Relaxed structures: ZrS

The amount of Hf in strained ZrS was varied, by putting it in place of one Zr atom in cells of 32, 16 and 8 atoms. In each cell the atoms and the lattice normal to the strained plane relaxed.

ZrS (Pmmn), under +1% of biaxial strain in the (100) plane, relaxed in PBE (VASP):
{"group": "Pmmn", "origin": 2, "cell": {"a": 3.568, "b": 3.643, "c": 5.591}, "sites": [["S", "2b", 0.25, 0.75, 0.7046], ["Zr", "2b", 0.25, 0.75, 0.1854]]}

ZrS (Pmmn), under +1% of biaxial strain in the (100) plane, relaxed in r2SCAN (VASP):
{"group": "Pmmn", "origin": 2, "cell": {"a": 3.563, "b": 3.643, "c": 5.591}, "sites": [["S", "2b", 0.25, 0.75, 0.7048], ["Zr", "2b", 0.25, 0.75, 0.1849]]}

Hf substituting for Zr in ZrS (Pmmn), under +1% of biaxial strain in the (100) plane, 6.25% Hf, relaxed in PBE (VASP):
{"group": "Fmm2", "cell": {"a": 14.229, "b": 14.572, "c": 11.182}, "sites": [["Hf", "4a", 0, 0, 0.5336], ["S", "4a", 0, 0, 0.2762], ["S", "4a", 0, 0, 0.7734], ["S", "8b", 0.25, 0.25, 0.2743], ["S", "8c", 0, 0.2498, 0.2741], ["S", "8d", 0.2499, 0, 0.2742], ["S", "16e", 0.1238, 0.1238, 0.4759], ["S", "16e", 0.1251, 0.1251, 0.9754], ["Zr", "4a", 0, 0, 0.0322], ["Zr", "8b", 0.25, 0.25, 0.0319], ["Zr", "8c", 0, 0.2494, 0.0323], ["Zr", "8d", 0.2494, 0, 0.0325], ["Zr", "16e", 0.1247, 0.1247, 0.7176], ["Zr", "16e", 0.1249, 0.1248, 0.2175]]}

Hf substituting for Zr in ZrS (Pmmn), under +1% of biaxial strain in the (100) plane, 12.5% Hf, relaxed in PBE (VASP):
16
Lattice="0 0 7.0963 7.286 0 0 3.643 5.5912 -3.5482" pbc="T T T"
Zr 3.644 4.559 -1.774
Zr 7.285 4.559 -1.774
Zr 1.822 1.032 0
Zr 5.465 1.041 0
S 5.465 3.931 0
S 9.108 3.925 0
S 3.628 1.67 1.788
S 7.301 1.67 1.788
Zr 3.644 4.559 1.774
Zr 7.285 4.559 1.774
Hf 1.822 1.028 3.548
Zr 5.465 1.035 3.548
S 5.465 3.922 3.548
S 9.108 3.901 3.548
S 3.628 1.67 5.308
S 7.301 1.67 5.308

Hf substituting for Zr in ZrS (Pmmn), under +1% of biaxial strain in the (100) plane, 25% Hf, relaxed in PBE (VASP):
8
Lattice="-3.643 0 -3.5105 3.643 0 -3.5105 0 -5.5912 -3.5105" pbc="T T T"
S 0 -3.884 -8.776
Hf -1.822 -4.554 -7.021
Zr 1.822 -4.565 -7.021
S 0 -3.884 -5.266
Zr 0 -1.022 -5.266
S -1.822 -1.697 -3.511
S 1.822 -1.736 -3.511
Zr 0 -1.022 -1.755

Hf substituting for Zr in ZrS (Pmmn), under +1% of biaxial strain in the (100) plane, 25% Hf, relaxed in r2SCAN (VASP):
8
Lattice="-3.643 0 -3.4994 3.643 0 -3.4994 0 -5.5912 -3.4994" pbc="T T T"
S 0 -3.886 -8.749
Hf -1.822 -4.563 -6.999
Zr 1.822 -4.575 -6.999
S 0 -3.886 -5.249
Zr 0 -1.016 -5.249
S -1.822 -1.686 -3.499
S 1.822 -1.736 -3.499
Zr 0 -1.016 -1.75
